Crystal record: PtCoGeSi (P21/m)

PtCoGeSi was modelled from PtPdGeSi (P21/m; itself made from PtSi by substitution) by replacing Pd by Co.

Method
The DFT code relaxed the cell in PBEsol, with the DFT code's soft PAW datasets, plane waves to 420 eV, Gaussian smearing of 0.1 eV. A copy was also relaxed with the machine-learned potential PET-OMat-S and r2SCAN.

Computing times, on virtual CPUs of a shared Intel Xeon (Granite Rapids) server
Method | k-points | One run
PBEsol | 7×11×7 | 3.9 min on 1 CPU
r2SCAN | 7×11×7 | 3.3 min on 1 CPU
PET-OMat-S | n/a | under 1 s on 1 CPU
One run is the wall time to compute the 8-atom cell from scratch, at fixed geometry with those k-points, plus any analysis of its bands, orbitals and charges, which differs between methods.

The density of states is a broadened average over interpolated bands, and can be 20% or more from the value at the Fermi level itself. The properties listed below are for a state with no moment on Co.

Structure
The crystal is monoclinic (P21/m). Its primitive cell in fractional coordinates:
a, b, c = 5.261, 3.476, 6.013 Å; α, β, γ = 90°, 90.43°, 90°
Si 0.1619 0.25 0.4204
Si 0.8381 0.75 0.5796
Ge 0.7164 0.25 0.0796
Ge 0.2836 0.75 0.9204
Co 0.0033 0.25 0.7869
Co 0.9967 0.75 0.2131
Pt 0.5054 0.25 0.6926
Pt 0.4946 0.75 0.3074

Stability
At 0 K, PET-OMat-S finds no imaginary vibration in a supercell of 64 atoms.

Properties
Method | Formation energy (eV/atom) | Volume per atom (Å³) | Bulk modulus (GPa) | Density of states at E_F (states/eV per atom)
PBEsol | −0.583 | 13.74 | n/a | 0.21
PET-OMat-S | −0.494 | 14.30 | 163 | n/a
r2SCAN | −0.461 | 13.90 | n/a | 0.18

It has no band gap in PBEsol.